Relaxed structures: SrTi3O6

In SrTi3O6, every Ti atom was replaced by Zr or Hf. Each began in the structure of SrTi3O6, and the atoms and the lattice relaxed within its symmetry.

SrTi3O6 (R32), spin-polarized, unstable to distortion according to a learned potential, relaxed in TPSS (VASP):
{"group": "R32", "cell": {"a": 5.422, "c": 13.477}, "sites": [["O", "9d", 0, 0.3739, 0], ["O", "9e", 0, 0.5558, 0.5], ["Sr", "3b", 0, 0, 0.5], ["Ti", "3a", 0, 0, 0], ["Ti", "6c", 0, 0, 0.2482]]}

SrHf3O6 (R32), unstable to distortion according to a learned potential, relaxed in TPSS (VASP):
{"group": "R32", "cell": {"a": 5.921, "c": 12.838}, "sites": [["Hf", "3a", 0, 0, 0], ["Hf", "6c", 0, 0, 0.2384], ["O", "9d", 0, 0.3566, 0], ["O", "9e", 0, 0.6002, 0.5], ["Sr", "3b", 0, 0, 0.5]]}

SrZr3O6 (R32), held on the lattice of SrTi3O6, relaxed in PBEsol (Quantum ESPRESSO):
{"group": "R32", "cell": {"a": 5.374, "c": 13.359}, "sites": [["O", "9d", 0, 0.3756, 0], ["O", "9e", 0, 0.582, 0.5], ["Sr", "3b", 0, 0, 0.5], ["Zr", "3a", 0, 0, 0], ["Zr", "6c", 0, 0, 0.2509]]}
